Relaxed structures from a DFT study of B on O's site in ZnInGaO4 (R3m)

They can include metastable forms and reference structures, such as a clean host or a free molecule. Learned potentials proposed many of the starting structures, and made any amorphous part.

A periodic cell (BGa9In9O35Zn9, charge +1), relaxed in r2SCAN:
63
Lattice="-4.966 -8.6013 0 4.966 -8.6013 0 -1.6553 -4.7785 8.5883" pbc="T T T"
Zn -1.655 -14.347 0.018
Zn -1.671 -8.527 0.006
Zn -0.013 -5.686 0.01
Zn 1.696 -14.124 0.089
O -1.695 -12.433 0.54
O -3.294 -9.536 0.546
O -0.003 -9.518 0.54
O 3.387 -9.416 0.526
O 1.63 -6.687 0.538
O 0.079 -15.202 0.594
O -1.701 -6.62 0.612
O -0.02 -3.762 0.552
B 2.429 -12.12 1.105
O 3.105 -11.542 2.298
O -0.044 -11.508 2.386
O 0 -17.251 2.529
Ga -0.072 -15.378 2.548
O -1.68 -14.352 2.463
Ga -1.712 -12.446 2.521
O -3.324 -11.471 2.491
Ga -3.297 -9.567 2.509
Ga 0.015 -9.587 2.523
Ga 3.298 -9.542 2.469
O -1.627 -8.632 2.51
O 1.649 -8.611 2.497
Ga 1.641 -6.703 2.519
O 0.013 -5.724 2.481
Ga 0.018 -3.835 2.498
Ga -1.62 -6.732 2.557
Ga 1.387 -12.717 2.732
O 1.611 -14.59 2.849
O -5.037 -12.368 4.423
O 3.294 -9.664 4.416
O -0.157 -15.357 4.499
O -3.31 -15.313 4.476
O -1.658 -12.435 4.467
O 1.608 -12.426 4.528
O -3.303 -9.591 4.455
O 0.03 -9.647 4.46
O -1.525 -6.721 4.477
In 1.65 -14.377 5.405
In -0.024 -17.248 5.494
In -3.329 -11.462 5.54
In -1.604 -8.645 5.481
In 1.659 -8.639 5.53
In -1.689 -14.352 5.586
In -0.035 -11.496 5.649
In 3.31 -11.474 5.632
In 0.016 -5.739 5.559
O -3.262 -7.633 6.399
O -1.661 -16.317 6.647
O -3.335 -13.351 6.611
O 0.001 -13.438 6.595
O -1.683 -10.512 6.627
O 1.651 -10.535 6.634
O 0.017 -7.68 6.596
O -1.662 -4.797 6.584
O -4.966 -10.462 6.685
Zn 1.698 -15.99 8.246
Zn -6.541 -13.278 8.545
Zn -0.017 -7.626 8.548
Zn -1.816 -16.149 8.567
Zn 0.011 -13.359 8.554

A periodic cell (BGa9In9O35Zn9, charge +1, atomic moments summing to 1.4 μB), relaxed in r2SCAN:
63
Lattice="-4.966 -8.6013 0 4.966 -8.6013 0 -1.6553 -4.7785 8.5883" pbc="T T T"
Zn 1.647 -8.629 0.017
Zn -4.874 -8.512 0.008
Zn -1.643 -14.312 0.051
Zn 1.74 -14.121 0.051
Zn 0.191 -11.506 0.05
O 3.397 -9.519 0.539
O 1.641 -6.695 0.533
O 0.107 -3.781 0.544
O 0.078 -15.218 0.559
O -1.569 -12.391 0.571
O -3.283 -9.565 0.566
O -0.033 -9.569 0.561
O -1.679 -6.698 0.575
B 2.194 -12.101 0.847
O 2.952 -11.687 2.127
O -0.021 -17.221 2.509
Ga -0.04 -15.321 2.517
O -1.68 -14.346 2.465
Ga -1.717 -12.441 2.544
O -3.346 -11.488 2.544
Ga -3.318 -9.574 2.512
Ga -0.021 -9.571 2.522
Ga 3.272 -9.564 2.469
O 1.638 -8.617 2.461
Ga -1.666 -6.699 2.516
Ga 1.642 -6.704 2.506
O -0.005 -5.742 2.482
Ga -0.02 -3.858 2.479
O 1.609 -14.371 2.611
O -0.081 -11.482 2.57
O -1.661 -8.609 2.568
Ga 1.389 -12.551 2.863
O 3.282 -9.698 4.389
O -0.142 -3.773 4.407
O -3.32 -15.319 4.462
O -0.06 -15.301 4.473
O -1.672 -12.455 4.507
O -3.339 -9.586 4.45
O 0.028 -9.605 4.478
O -1.653 -6.659 4.45
O 1.623 -12.404 4.648
In -1.641 -8.62 5.426
In -0.028 -17.23 5.476
In 1.63 -14.361 5.549
In -3.352 -11.471 5.513
In 1.647 -8.626 5.545
In -0.024 -5.74 5.51
In -1.688 -14.364 5.584
In -0.062 -11.466 5.688
In 3.294 -11.47 5.711
O -3.283 -7.668 6.461
O -1.651 -16.311 6.62
O -3.371 -13.37 6.576
O -0.029 -13.425 6.643
O -4.975 -10.481 6.644
O -1.718 -10.483 6.614
O -0.024 -7.653 6.578
O -1.66 -4.817 6.638
O 1.63 -10.491 6.668
Zn -2.912 -7.451 8.281
Zn -4.828 -16.235 8.529
Zn -3.31 -13.369 8.55
Zn -1.681 -10.505 8.582

A periodic cell (BGa9In9O35Zn9, charge +3), relaxed in r2SCAN:
63
Lattice="-4.966 -8.6013 0 4.966 -8.6013 0 -1.6553 -4.7785 8.5883" pbc="T T T"
Zn -4.94 -8.653 0.026
Zn -1.693 -14.307 0.091
Zn 1.61 -8.585 0.092
Zn 0.176 -11.551 0.225
Zn 3.158 -11.578 0.21
Zn -3.264 -5.716 0.164
O 0.024 -15.317 0.532
O 3.316 -9.602 0.541
O -1.605 -12.368 0.564
O -3.284 -9.582 0.559
O -0.019 -9.618 0.584
O -1.631 -6.708 0.606
O 1.59 -6.655 0.607
O -0.039 -3.828 0.596
O 1.69 -14.199 2.338
Ga 0.006 -15.214 2.45
O 3.201 -11.568 2.382
O 0.128 -11.544 2.418
O -1.671 -14.334 2.464
Ga -1.628 -12.431 2.534
O -3.308 -11.522 2.545
Ga -3.232 -9.612 2.455
Ga 3.24 -9.611 2.461
O 1.644 -8.593 2.487
O -0.005 -17.21 2.592
Ga 0.012 -9.577 2.552
O -1.623 -8.591 2.56
Ga -1.653 -6.693 2.58
Ga 1.65 -6.689 2.57
Ga -0.011 -3.825 2.571
O -0.009 -5.728 2.771
Ga 1.66 -12.441 2.953
O 0.073 -15.143 4.391
O 3.222 -9.691 4.414
O -3.236 -9.621 4.424
O -1.558 -12.423 4.473
O 0.028 -9.642 4.487
O -3.201 -15.355 4.562
O -5.018 -12.276 4.579
O -1.808 -6.72 4.573
O 1.681 -12.446 4.748
In -0.015 -17.193 4.817
In -3.235 -11.493 5.479
In -1.634 -8.655 5.505
In -0.003 -5.736 5.495
In -1.611 -14.326 5.574
In 1.655 -8.646 5.571
In -0.004 -11.469 5.709
In 1.625 -14.378 5.785
In 3.326 -11.424 5.783
O -1.273 -16.44 6.613
O -3.306 -13.362 6.579
O -1.712 -10.493 6.623
O -0.025 -7.664 6.579
O 1.199 -16.465 6.708
O -0.041 -13.409 6.711
O 1.657 -10.463 6.71
O -1.608 -4.805 6.669
O -0.059 -18.574 6.804
B -0.067 -17.123 7.217
Zn -3.279 -13.399 8.563
Zn -1.686 -10.494 8.583
Zn -0.005 -7.681 8.564

A periodic cell (BGa9In9O35Zn9, charge -2, atomic moments summing to 0.7 μB), relaxed in r2SCAN:
63
Lattice="-4.966 -8.6013 0 4.966 -8.6013 0 -1.6553 -4.7785 8.5883" pbc="T T T"
Zn -3.312 -11.463 0.008
Zn -1.661 -8.602 0.008
Zn -0.055 -5.705 0.026
B 1.711 -12.452 0.515
O -3.319 -9.553 0.546
O -0.013 -9.534 0.55
O -1.717 -6.71 0.549
O 1.653 -6.691 0.522
O -0.031 -15.352 0.582
O -1.687 -12.432 0.55
O 3.35 -9.502 0.585
O -0.013 -3.76 0.552
O -0.003 -5.732 2.395
O 0.029 -17.215 2.521
Ga -0.008 -15.324 2.548
O -1.657 -14.336 2.513
Ga -1.653 -12.424 2.521
Ga 1.676 -12.431 2.5
O -3.294 -11.456 2.509
Ga -3.314 -9.555 2.547
Ga 0 -9.56 2.519
Ga 3.338 -9.527 2.55
O -1.658 -8.62 2.511
O 1.654 -8.601 2.506
Ga -1.659 -6.706 2.508
Ga 1.652 -6.689 2.504
Ga 0.015 -3.811 2.51
O -0.097 -11.414 2.592
O 1.65 -14.483 2.797
O 3.445 -11.383 2.815
O 1.617 -12.4 4.444
O -1.643 -18.042 4.519
O -0.083 -15.354 4.519
O -3.335 -15.278 4.451
O -4.864 -12.528 4.459
O -1.66 -12.439 4.496
O -3.311 -9.557 4.505
O 0.011 -9.543 4.494
O -1.522 -6.721 4.459
In 1.668 -14.347 5.366
In 3.332 -11.468 5.355
In -1.663 -14.333 5.542
In -3.296 -11.483 5.535
In -1.636 -8.604 5.531
In 1.649 -8.592 5.545
In 0.007 -11.47 5.562
In 0.018 -5.743 5.594
In -0.005 -17.196 5.725
O -4.989 -10.626 6.511
O -3.222 -7.568 6.517
O -1.673 -4.764 6.538
O -1.751 -16.189 6.6
O -3.296 -13.384 6.635
O 0.029 -13.392 6.584
O -1.651 -10.512 6.629
O 1.683 -10.529 6.581
O 0.009 -7.653 6.635
Zn -0.105 -19.116 8.495
Zn 1.618 -16.155 8.5
Zn -1.653 -4.778 8.51
Zn -3.284 -19.119 8.554
Zn -1.654 -16.256 8.562
Zn 0.014 -13.408 8.559

A periodic cell (BGa9In9O35Zn9, atomic moments summing to 0.6 μB), relaxed in r2SCAN:
63
Lattice="-4.966 -8.6013 0 4.966 -8.6013 0 -1.6553 -4.7785 8.5883" pbc="T T T"
Zn -1.619 -14.309 0.033
Zn -1.649 -8.58 0.009
Zn 1.772 -14.112 0.051
Zn 0.213 -11.468 0.071
O 3.39 -9.492 0.509
O 1.66 -6.693 0.533
O 0.079 -3.77 0.489
O 0.11 -15.215 0.575
O -1.552 -12.383 0.566
O -3.293 -9.541 0.558
O 0.002 -9.544 0.562
O -1.661 -6.67 0.585
B 2.179 -12.121 0.999
O 3.109 -11.593 2.233
O -1.678 -14.345 2.443
Ga -0.052 -3.823 2.447
O -0.027 -17.254 2.519
Ga -0.058 -15.364 2.528
Ga -1.751 -12.439 2.544
O -3.367 -11.478 2.498
Ga -3.315 -9.569 2.511
Ga -0.011 -9.555 2.539
Ga 3.274 -9.601 2.452
O -1.656 -8.608 2.524
O 1.651 -8.613 2.483
Ga -1.643 -6.701 2.531
Ga 1.647 -6.703 2.516
O 0.01 -5.719 2.464
Ga 1.303 -12.613 2.709
O -0.196 -11.421 2.686
O 1.606 -14.52 2.826
O 3.286 -9.671 4.413
O -0.097 -3.779 4.416
O -3.312 -15.309 4.474
O -0.153 -15.341 4.485
O -1.732 -12.491 4.515
O 1.607 -12.401 4.527
O -3.311 -9.592 4.452
O 0.036 -9.554 4.502
O -1.55 -6.7 4.463
In 1.637 -14.369 5.4
In -0.023 -17.236 5.478
In -3.354 -11.473 5.531
In -1.619 -8.616 5.483
In -0.004 -5.731 5.535
In -1.691 -14.367 5.623
In -0.055 -11.476 5.586
In 3.281 -11.481 5.63
In 1.664 -8.621 5.563
O -3.276 -7.632 6.403
O -3.364 -13.368 6.624
O 0.001 -13.414 6.594
O -4.983 -10.483 6.648
O -1.695 -10.508 6.606
O 1.632 -10.523 6.647
O 0.015 -7.644 6.606
O -1.682 -4.802 6.588
O -1.646 -16.317 6.659
Zn -3.161 -7.531 8.28
Zn -4.859 -16.228 8.556
Zn 0.025 -13.387 8.562
Zn -6.555 -13.301 8.552
Zn -1.644 -10.486 8.58

A periodic cell (BGa9In9O35Zn9, charge +5), relaxed in r2SCAN:
63
Lattice="-4.966 -8.6013 0 4.966 -8.6013 0 -1.6553 -4.7785 8.5883" pbc="T T T"
Zn -4.911 -8.64 0.013
Zn -0.336 -11.278 0.103
Zn 1.635 -8.554 0.066
Zn 3.254 -5.753 0.067
Zn -3.242 -6.015 0.156
Zn -1.375 -2.79 0.155
O -0.015 -15.336 0.537
O 3.334 -9.53 0.537
O -1.733 -12.443 0.574
O -3.266 -9.599 0.556
O -0.033 -9.485 0.575
O -1.559 -6.732 0.648
O 1.6 -6.666 0.628
O 0.073 -3.905 0.647
O 1.68 -14.21 2.311
O 3.212 -11.56 2.315
O 0.131 -11.547 2.271
Ga 0.001 -15.212 2.453
O -1.658 -14.345 2.504
Ga -1.629 -12.449 2.531
Ga -3.219 -9.62 2.458
Ga 0.026 -9.574 2.532
Ga 3.237 -9.606 2.454
O 1.656 -8.604 2.509
O 0.01 -17.217 2.566
O -3.295 -11.506 2.639
O -1.626 -8.609 2.637
Ga -1.644 -6.7 2.613
Ga 1.66 -6.698 2.58
Ga 0.007 -3.842 2.612
Ga 1.652 -12.427 2.882
O 0 -5.743 2.855
O 0.075 -15.169 4.438
O 3.236 -9.691 4.443
O -1.513 -12.424 4.454
O 0.057 -9.689 4.455
O -3.254 -9.599 4.487
O -3.161 -15.384 4.587
O -5.03 -12.253 4.596
O -1.842 -6.731 4.596
In -0.03 -17.191 4.717
O 1.677 -12.443 4.684
In -3.205 -11.519 5.428
In -1.573 -8.678 5.437
In -0.001 -5.741 5.489
In -1.614 -14.3 5.558
In 1.633 -8.665 5.551
In 0.011 -11.481 5.704
In 1.633 -14.346 5.765
In 3.301 -11.453 5.764
O -3.31 -13.358 6.559
O -1.705 -10.494 6.596
O -0.026 -7.669 6.56
O -0.031 -13.415 6.693
O 1.666 -10.473 6.693
O -1.608 -4.81 6.663
O -1.322 -16.425 6.836
O -0.123 -18.524 7.002
O 1.1 -16.432 6.986
B -0.114 -17.129 7.064
Zn -3.312 -13.358 8.52
Zn -1.648 -10.532 8.544
Zn -0.027 -7.68 8.521

A periodic cell (BGa9In9O35Zn9, charge +4, atomic moments summing to 0.6 μB), relaxed in r2SCAN:
63
Lattice="-4.966 -8.6013 0 4.966 -8.6013 0 -1.6553 -4.7785 8.5883" pbc="T T T"
Zn -4.91 -8.641 0.014
Zn -0.235 -11.339 0.141
Zn 1.632 -8.564 0.073
Zn 3.261 -5.746 0.071
Zn -3.249 -5.924 0.173
Zn -1.465 -2.834 0.174
O -0.007 -15.336 0.537
O 3.339 -9.538 0.538
O -1.723 -12.431 0.579
O -3.263 -9.598 0.556
O -0.036 -9.503 0.579
O -1.576 -6.729 0.635
O 1.6 -6.665 0.62
O 0.063 -3.889 0.635
O 1.681 -14.21 2.315
O 3.211 -11.561 2.318
O 0.122 -11.544 2.298
Ga 0.003 -15.218 2.453
O -1.66 -14.346 2.495
Ga -1.633 -12.45 2.537
Ga -3.217 -9.62 2.455
Ga 0.026 -9.571 2.537
Ga 3.244 -9.604 2.454
O 1.657 -8.601 2.499
O 0.017 -17.219 2.572
O -3.296 -11.508 2.638
O -1.622 -8.605 2.636
Ga -1.645 -6.699 2.602
Ga 1.656 -6.697 2.574
Ga 0.007 -3.84 2.602
O -0.003 -5.741 2.831
Ga 1.652 -12.428 2.882
O 0.075 -15.164 4.429
O 3.233 -9.693 4.431
O -1.512 -12.43 4.46
O 0.066 -9.686 4.46
O -3.237 -9.607 4.477
O -3.174 -15.375 4.572
O -5.029 -12.263 4.588
O -1.832 -6.725 4.587
In -0.019 -17.197 4.733
O 1.679 -12.444 4.688
In -3.204 -11.523 5.433
In -1.565 -8.675 5.437
In -0.001 -5.74 5.486
In -1.613 -14.31 5.564
In 1.646 -8.659 5.561
In 0.012 -11.482 5.711
In 1.633 -14.352 5.768
In 3.309 -11.449 5.768
O -3.309 -13.363 6.56
O -1.703 -10.493 6.599
O -0.02 -7.665 6.56
O -0.029 -13.415 6.699
O 1.666 -10.476 6.697
O -1.606 -4.812 6.663
O -1.346 -16.422 6.804
O -0.139 -18.52 6.972
O 1.078 -16.427 6.963
B -0.136 -17.122 7.09
Zn -3.308 -13.363 8.52
Zn -1.654 -10.525 8.548
Zn -0.022 -7.678 8.52

A periodic cell (BGa9In9O35Zn9, charge -1), relaxed in r2SCAN:
63
Lattice="-4.966 -8.6013 0 4.966 -8.6013 0 -1.6553 -4.7785 8.5883" pbc="T T T"
Zn -0.019 -11.417 0.006
Zn -3.36 -11.338 0.013
Zn -1.681 -8.628 0.01
Zn 0.009 -5.736 0.042
Zn -3.194 -5.638 0.003
O -0.049 -15.11 0.114
Zn 3.372 -11.341 0.073
O -1.706 -12.318 0.522
O 1.683 -12.329 0.492
O 0.025 -9.52 0.526
O -1.644 -6.706 0.547
O 1.66 -6.735 0.536
O -3.399 -9.453 0.55
O 3.374 -9.438 0.566
O 0.02 -3.815 0.566
Ga -0.056 -15.144 1.962
O -1.698 -14.206 2.411
O 1.657 -14.221 2.396
Ga -1.702 -12.327 2.508
Ga 1.699 -12.334 2.505
O 0 -11.451 2.48
O -3.323 -11.352 2.53
O 3.335 -11.364 2.485
Ga 0.005 -9.54 2.524
O -1.628 -8.628 2.467
Ga -1.694 -6.713 2.504
Ga 1.682 -6.709 2.5
O 0.002 -5.731 2.493
Ga 0.009 -3.771 2.545
Ga 3.44 -9.364 2.646
O 1.638 -8.621 2.553
Ga -3.42 -9.365 2.674
B 0.022 -16.653 3.122
O 0.019 -15.807 4.418
O -1.666 -6.764 4.44
O -3.294 -15.332 4.451
O -4.963 -12.467 4.482
O -1.641 -12.505 4.466
O 1.653 -12.489 4.455
O -0.027 -9.602 4.485
O -1.67 -18.273 4.675
O -3.234 -9.664 4.69
In 1.638 -14.464 5.425
In -1.642 -14.462 5.481
In -0.009 -11.545 5.507
In 1.64 -8.66 5.524
In 0.002 -5.783 5.497
In -3.268 -11.573 5.582
In 3.285 -11.548 5.611
In -1.634 -8.671 5.625
In 0.022 -17.386 5.822
O 0.011 -13.545 6.508
O -1.688 -4.882 6.526
O -1.68 -16.29 6.638
O -3.289 -13.486 6.603
O 1.554 -10.573 6.577
O 0.005 -7.66 6.609
O -4.913 -10.701 6.673
O -1.596 -10.619 6.674
O -3.277 -7.654 6.679
Zn 0.034 -13.414 8.527
Zn 3.302 -13.304 8.463
Zn 1.48 -10.361 8.49

A periodic cell (BGa9In9O35Zn9, charge +1), relaxed in r2SCAN:
63
Lattice="-4.966 -8.6013 0 4.966 -8.6013 0 -1.6553 -4.7785 8.5883" pbc="T T T"
Zn -1.638 -14.337 0.046
Zn -1.548 -2.895 0.014
O 1.65 -12.398 0.129
Zn -0.08 -11.386 0.12
Zn -3.271 -5.809 0.135
O -3.27 -9.503 0.435
O 3.365 -9.52 0.377
O -0.015 -15.332 0.51
O 1.65 -6.686 0.522
O 0.072 -3.848 0.536
O -1.694 -12.43 0.564
O -0.013 -9.471 0.591
O -1.566 -6.753 0.574
Ga 3.367 -9.59 2.229
O 3.241 -11.532 2.316
Ga -3.383 -9.246 2.342
O 1.721 -14.246 2.388
O 0.045 -11.477 2.404
Ga 0.197 -15.495 2.532
O -1.564 -14.366 2.532
Ga -1.688 -12.414 2.499
O -3.305 -11.315 2.499
Ga 0.047 -9.545 2.544
O 1.739 -8.651 2.49
Ga -1.588 -6.689 2.509
Ga 1.732 -6.7 2.493
O 0.069 -5.712 2.54
Ga 0.044 -3.783 2.498
Ga 1.649 -12.415 2.615
O -1.619 -8.644 2.744
B -0.465 -18.085 3.913
O -4.115 -9.544 4.303
O -3.302 -15.345 4.438
O -5.044 -12.361 4.435
O -1.659 -12.349 4.424
O -1.666 -6.649 4.435
O 0.025 -15.379 4.54
O 1.671 -12.373 4.52
O 0.097 -9.571 4.494
O -1.45 -18.083 4.868
In -1.635 -14.332 5.395
In 0.025 -5.714 5.449
In 1.627 -14.349 5.507
In -3.359 -11.465 5.462
In -1.56 -8.527 5.465
In -0.011 -11.45 5.57
In 1.651 -8.552 5.638
In 3.3 -11.518 5.73
In -0.029 -17.161 6.396
O -3.291 -13.365 6.491
O -1.759 -10.414 6.475
O -1.653 -4.856 6.546
O -0.028 -13.363 6.569
O 1.645 -10.481 6.645
O -3.143 -7.65 6.595
O -0.006 -7.585 6.597
O -1.797 -16.086 6.717
O -4.897 -10.672 6.739
Zn -3.255 -13.367 8.427
Zn -6.557 -13.341 8.458
Zn -0.032 -13.349 8.525
Zn -1.644 -10.506 8.517
Zn -4.948 -16.214 8.565

A periodic cell (BGa9In9O35Zn9, charge +3), relaxed in r2SCAN:
63
Lattice="-4.966 -8.6013 0 4.966 -8.6013 0 -1.6553 -4.7785 8.5883" pbc="T T T"
Zn -1.696 -8.541 0.035
Zn 1.684 -8.529 0.042
Zn 3.335 -5.828 0.049
Zn -0.02 -11.394 0.076
Zn -3.347 -5.828 0.108
Zn 1.801 -3.216 0.102
Zn -1.766 -3.183 0.155
B 0.001 -16.961 0.479
O -0.001 -15.588 0.59
O -1.527 -12.543 0.635
O 1.527 -12.519 0.617
O -0.008 -9.489 0.561
O -3.769 -9.113 0.565
O 3.776 -9.11 0.567
O -1.638 -6.643 0.619
O 1.645 -6.637 0.615
O 0.019 -3.859 0.557
O 3.287 -11.352 2.3
O -3.275 -11.346 2.334
O -1.728 -8.628 2.445
O 1.728 -8.621 2.414
O -1.584 -14.371 2.541
Ga 0.004 -9.514 2.544
Ga 0.011 -3.743 2.535
O 1.585 -14.35 2.559
Ga -1.625 -12.425 2.606
Ga 1.612 -12.393 2.571
O -0.015 -11.409 2.569
Ga -1.672 -6.683 2.561
Ga 1.687 -6.681 2.569
Ga -3.446 -9.443 2.661
Ga 3.435 -9.447 2.656
O 0.008 -5.684 2.655
Ga -0.006 -15.414 2.757
O -4.965 -12.261 4.45
O -3.278 -15.316 4.521
O -1.701 -12.409 4.525
O 1.7 -12.338 4.48
O 0.033 -9.452 4.507
O -1.687 -6.72 4.495
O -1.594 -18.114 4.556
O -3.391 -9.484 4.585
O -0.004 -15.349 4.652
In 0.028 -5.648 5.337
In 1.627 -14.25 5.469
In 0 -11.421 5.547
In -1.655 -8.6 5.532
In -3.326 -11.435 5.643
In 3.318 -11.429 5.64
In 1.671 -8.571 5.62
In -1.675 -14.295 5.678
In -0.013 -17.179 5.78
O -1.649 -10.465 6.617
O -1.63 -4.819 6.55
O -1.694 -16.212 6.711
O -3.387 -13.364 6.652
O 0.031 -13.329 6.654
O -4.979 -10.5 6.74
O 1.649 -10.478 6.671
O -3.18 -7.505 6.83
O -0.112 -7.508 6.777
Zn -1.607 -6.42 7.698
Zn -1.649 -10.569 8.567

A periodic cell (BGa9In9O35Zn9, atomic moments summing to 0.7 μB), relaxed in r2SCAN:
63
Lattice="-4.966 -8.6013 0 4.966 -8.6013 0 -1.6553 -4.7785 8.5883" pbc="T T T"
Zn -3.365 -11.35 -0.001
Zn -0.024 -11.404 0.021
Zn -1.702 -8.62 0.023
Zn 0.014 -5.745 0.018
O -0.041 -15.109 0.113
Zn 3.384 -11.345 0.075
O -1.709 -12.316 0.527
O 1.683 -12.325 0.485
O 0.019 -9.496 0.544
O 1.668 -6.727 0.538
O -3.428 -9.46 0.612
O 3.403 -9.432 0.619
O -1.638 -6.705 0.556
O 0.023 -3.827 0.567
Ga -0.031 -15.104 1.949
O -1.676 -14.22 2.414
O 1.663 -14.225 2.393
Ga -1.686 -12.342 2.51
Ga 1.685 -12.341 2.501
O 0.001 -11.442 2.471
O 3.336 -11.406 2.487
Ga 0.003 -9.526 2.525
O -1.677 -8.631 2.486
Ga -1.682 -6.71 2.507
Ga 1.696 -6.707 2.503
O 0.012 -5.755 2.508
Ga 0.01 -3.814 2.538
O -3.324 -11.403 2.554
O 1.684 -8.626 2.566
Ga -3.431 -9.469 2.656
Ga 3.452 -9.465 2.655
B 0.017 -16.586 3.175
O 0.021 -15.845 4.409
O -1.683 -6.749 4.44
O -3.276 -15.313 4.458
O -4.974 -12.464 4.476
O -1.638 -12.502 4.472
O 1.642 -12.481 4.453
O -0.03 -9.58 4.473
O -1.647 -18.242 4.642
O -3.28 -9.622 4.644
In -1.675 -14.416 5.545
In 1.648 -14.432 5.452
In -0.012 -11.528 5.507
In 1.64 -8.64 5.513
In -0.004 -5.775 5.489
In -3.28 -11.557 5.552
In 3.284 -11.536 5.593
In -1.647 -8.652 5.602
In 0.014 -17.367 5.879
O 0.014 -13.536 6.532
O -1.684 -4.865 6.532
O -1.683 -16.269 6.643
O -3.321 -13.46 6.623
O -1.619 -10.593 6.644
O 1.567 -10.55 6.558
O -0.003 -7.647 6.604
O -4.917 -10.693 6.661
O -3.281 -7.634 6.68
Zn 3.304 -13.291 8.453
Zn 1.484 -10.355 8.476
Zn 0.049 -13.41 8.556
Zn -4.831 -10.414 8.581

A periodic cell (BGa9In9O35Zn9, charge +4, atomic moments summing to 0.6 μB), relaxed in r2SCAN:
63
Lattice="-4.966 -8.6013 0 4.966 -8.6013 0 -1.6553 -4.7785 8.5883" pbc="T T T"
Zn 0.007 -11.474 0.037
B 4.38 -8.253 -0.001
Zn 3.233 -5.675 0.046
Zn 1.572 -8.566 0.051
Zn -3.303 -5.751 0.087
Zn -1.655 -2.908 0.086
Zn -3.279 -11.609 0.166
Zn -1.517 -8.561 0.16
O -0.121 -15.704 0.619
O -1.601 -12.424 0.635
O 1.63 -12.428 0.603
O 0.028 -9.607 0.635
O 3.614 -9.222 0.625
O -1.627 -6.675 0.607
O 1.602 -6.658 0.557
O 0.001 -3.861 0.606
O -3.226 -9.602 0.714
O 1.564 -14.362 2.394
O -1.612 -14.346 2.425
O 3.282 -11.373 2.378
O 1.684 -8.63 2.423
Ga -1.718 -6.69 2.54
Ga 1.706 -6.717 2.466
Ga -0.032 -3.765 2.537
Ga -0.035 -15.33 2.637
Ga -1.63 -12.45 2.622
Ga 1.639 -12.418 2.572
O -3.298 -11.515 2.59
Ga -3.2 -9.618 2.616
Ga 0.035 -9.565 2.622
Ga 3.326 -9.504 2.631
O -1.605 -8.586 2.599
O -0.001 -11.467 2.702
O 0.003 -5.734 2.687
O -3.151 -15.381 4.416
O -1.601 -18.111 4.511
O -0.012 -15.36 4.517
O 1.729 -12.465 4.548
O -5.087 -12.344 4.513
O -3.401 -9.502 4.494
O -1.779 -6.62 4.52
O -1.723 -12.485 4.573
O 0.022 -9.468 4.574
In 0.098 -5.784 4.926
In 1.576 -14.325 5.649
In -3.37 -11.461 5.608
In -0.03 -11.45 5.551
In 3.262 -11.401 5.643
In -1.688 -8.551 5.608
In -0.013 -17.195 5.716
In -1.681 -14.341 5.66
In 1.649 -8.573 5.658
O -1.71 -10.48 6.589
O -1.69 -16.226 6.673
O -3.546 -13.433 6.661
O -0.044 -13.364 6.678
O -5.018 -10.533 6.716
O 1.621 -10.479 6.675
O -3.319 -7.59 6.721
O -0.068 -7.415 6.663
O 3.003 -13.196 7.184
Zn -5.269 -14.168 7.461
Zn -1.681 -10.502 8.532

A periodic cell (BGa9In9O35Zn9, charge +5), relaxed in r2SCAN:
63
Lattice="-4.966 -8.6013 0 4.966 -8.6013 0 -1.6553 -4.7785 8.5883" pbc="T T T"
Zn -1.219 -8.391 0.019
Zn 1.711 -3.356 0.004
Zn -1.69 -2.952 0.042
Zn 1.675 -14.281 0.054
O -1.542 -12.518 0.581
O 1.578 -12.383 0.555
O 0.152 -9.585 0.575
O -1.639 -6.611 0.568
O 1.602 -6.638 0.599
O -0.038 -3.864 0.565
B -0.249 -16.994 0.792
O -0.206 -15.611 0.797
O 3.543 -9.116 0.835
O -4.009 -9.079 0.983
O -3.281 -11.41 2.291
O 3.248 -11.401 2.316
O -1.657 -8.625 2.3
O 1.594 -14.284 2.352
Ga 1.604 -12.375 2.52
Ga -1.724 -6.684 2.494
Ga 1.612 -6.647 2.534
Ga -0.025 -3.73 2.489
O -1.73 -14.252 2.557
Ga -1.678 -12.376 2.58
O -0.046 -11.427 2.648
Ga -3.18 -9.605 2.646
Ga -0.026 -9.54 2.578
O 1.565 -8.551 2.551
Ga -0.065 -14.989 2.681
Ga 3.052 -9.609 2.67
O -0.064 -5.675 2.675
O -4.975 -12.214 4.401
O -1.814 -6.756 4.409
O -1.6 -18.088 4.46
O -3.32 -15.267 4.492
O -0.02 -15.342 4.467
O -1.784 -12.396 4.541
O 1.68 -12.413 4.462
O -3.43 -9.464 4.45
O -0.068 -9.435 4.538
In -0.103 -5.646 5.012
In -0.04 -11.426 5.488
In -1.72 -14.291 5.606
In 1.63 -14.29 5.61
In -3.385 -11.421 5.646
In 3.277 -11.436 5.609
In -1.714 -8.533 5.64
In 1.605 -8.539 5.595
In -0.039 -17.162 5.69
O -1.57 -4.807 6.53
O -1.719 -16.192 6.596
O -0.03 -13.337 6.614
O -1.712 -10.459 6.59
O 1.62 -10.474 6.608
O -5.039 -10.487 6.698
O -3.353 -7.566 6.699
O -3.514 -13.4 6.761
O -0.068 -7.438 6.762
Zn -5.186 -14.213 7.663
Zn -1.681 -16.218 8.538
Zn -1.661 -10.505 8.521
Zn 0.055 -13.29 8.566
Zn 1.62 -10.578 8.553
